Relaxed structures: Ba5Al5Si

In Ba5Al5Si, one Ba atom in 15 (5-fold site) was replaced by Sr or La. All runs used one cell of 33 atoms, in which the atoms and the lattice relaxed.

Ba5Al5Si (P-6m2), relaxed in r2SCAN:
{"group": "P-6m2", "cell": {"a": 6.013, "c": 11.053}, "sites": [["Al", "2g", 0, 0, 0.3247], ["Al", "3k", 0.1793, 0.3585, 0.5], ["Ba", "1a", 0, 0, 0], ["Ba", "2h", "1/3", "2/3", 0.1989], ["Ba", "2i", "2/3", "1/3", 0.3206], ["Si", "1e", "2/3", "1/3", 0]]}

Ba5Al5Si (P-6m2), relaxed in PBEsol:
{"group": "P-6m2", "cell": {"a": 5.913, "c": 10.865}, "sites": [["Al", "2g", 0, 0, 0.3182], ["Al", "3k", 0.1776, 0.3552, 0.5], ["Ba", "1a", 0, 0, 0], ["Ba", "2h", "1/3", "2/3", 0.1975], ["Ba", "2i", "2/3", "1/3", 0.3202], ["Si", "1e", "2/3", "1/3", 0]]}

Sr substituting for Ba (5-fold site) in Ba5Al5Si (P-6m2), 1 in 15, relaxed in r2SCAN:
{"group": "P-62m", "cell": {"a": 10.383, "c": 11.015}, "sites": [["Al", "2e", 0, 0, 0.3199], ["Al", "3g", 0, 0.8242, 0.5], ["Al", "4h", "1/3", "2/3", 0.3247], ["Al", "6k", 0.1537, 0.6674, 0.5], ["Ba", "2c", "1/3", "2/3", 0], ["Ba", "6i", 0, 0.3337, 0.32], ["Ba", "6i", 0, 0.6701, 0.198], ["Si", "3f", 0, 0.325, 0], ["Sr", "1a", 0, 0, 0]]}

Sr substituting for Ba (5-fold site) in Ba5Al5Si (P-6m2), 1 in 15, relaxed in PBEsol:
{"group": "P-62m", "cell": {"a": 10.218, "c": 10.825}, "sites": [["Al", "2e", 0, 0, 0.3144], ["Al", "3g", 0, 0.8247, 0.5], ["Al", "4h", "1/3", "2/3", 0.318], ["Al", "6k", 0.1555, 0.667, 0.5], ["Ba", "2c", "1/3", "2/3", 0], ["Ba", "6i", 0, 0.333, 0.3197], ["Ba", "6i", 0, 0.6682, 0.197], ["Si", "3f", 0, 0.3263, 0], ["Sr", "1a", 0, 0, 0]]}

La substituting for Ba (5-fold site) in Ba5Al5Si (P-6m2), 1 in 15, relaxed in r2SCAN:
{"group": "P-62m", "cell": {"a": 10.343, "c": 11.031}, "sites": [["Al", "2e", 0, 0, 0.317], ["Al", "3g", 0, 0.8256, 0.5], ["Al", "4h", "1/3", "2/3", 0.3217], ["Al", "6k", 0.1556, 0.6676, 0.5], ["Ba", "2c", "1/3", "2/3", 0], ["Ba", "6i", 0, 0.3345, 0.3191], ["Ba", "6i", 0, 0.6744, 0.2005], ["La", "1a", 0, 0, 0], ["Si", "3f", 0, 0.3044, 0]]}

La substituting for Ba (5-fold site) in Ba5Al5Si (P-6m2), 1 in 15, relaxed in PBEsol:
{"group": "P-62m", "cell": {"a": 10.178, "c": 10.842}, "sites": [["Al", "2e", 0, 0, 0.3103], ["Al", "3g", 0, 0.8272, 0.5], ["Al", "4h", "1/3", "2/3", 0.3165], ["Al", "6k", 0.1565, 0.6676, 0.5], ["Ba", "2c", "1/3", "2/3", 0], ["Ba", "6i", 0, 0.3337, 0.3183], ["Ba", "6i", 0, 0.6724, 0.199], ["La", "1a", 0, 0, 0], ["Si", "3f", 0, 0.3062, 0]]}
